Orthorhombic Co5Ni3Ge4 from first principles

The starting structure is that of Co2Ge (P6_3/mmc), with 3/8 of the Co replaced by Ni in one ordered arrangement.

Method
The geometry is from PBEsol (420 eV cutoff) under symmetry constraints. Values from the machine-learned potential SevenNet-l3i5 follow a separate relaxation.

Computing times, on virtual CPUs of a shared Intel Xeon (Granite Rapids) server
Method | k-points | One run
PBEsol | 8×6×5 | 3.3 min on 8 CPUs
SevenNet-l3i5 | n/a | under 1 s on 1 CPU
One run is the wall time to compute the 12-atom cell from scratch, at fixed geometry with those k-points, plus any analysis of its bands, orbitals and charges, which differs between methods.

A machine-learned potential finds that this structure, once disturbed, distorts and gains at least 43 meV per atom. The density of states is a broadened average over interpolated bands, and can be 20% or more from the value at the Fermi level itself. The spins were started parallel, and another order may lie lower.

Properties
Property | PBEsol | SevenNet-l3i5
Formation energy (eV/atom) | −0.228 | −0.209
Spin moment per atom (μB) | 0.07 | n/a
Volume per atom (Å³) | 11.22 | 11.76
Density of states within 0.4 eV of E_F (states/eV per atom) | 0.87 | n/a

It has no band gap in PBEsol, and the states at the Fermi level are mainly Co d and Ni d. r2SCAN in a DFT program has no result, as it didn't converge within the allowed steps.

Stability
At 0 K, SevenNet-l3i5 finds it unstable, with imaginary vibration at the zone centre (down to 92i cm⁻¹).

Structure
The crystal is orthorhombic (Pmm2). Its primitive cell in POSCAR format:
Co5Ni3Ge4
1.0
3.9549 0 0
0 4.9597 0
0 0 6.8615
Co Ni Ge
5 3 4
Direct
0 0 0.3299
0.5 0.5 0.1672
0.5 0.251 0.5009
0.5 0.749 0.5009
0 0.5 0.6684
0 0.2504 0.999
0 0.7496 0.999
0.5 0 0.8347
0.5 0 0.1711
0 0.5 0.3374
0 0 0.6603
0.5 0.5 0.8311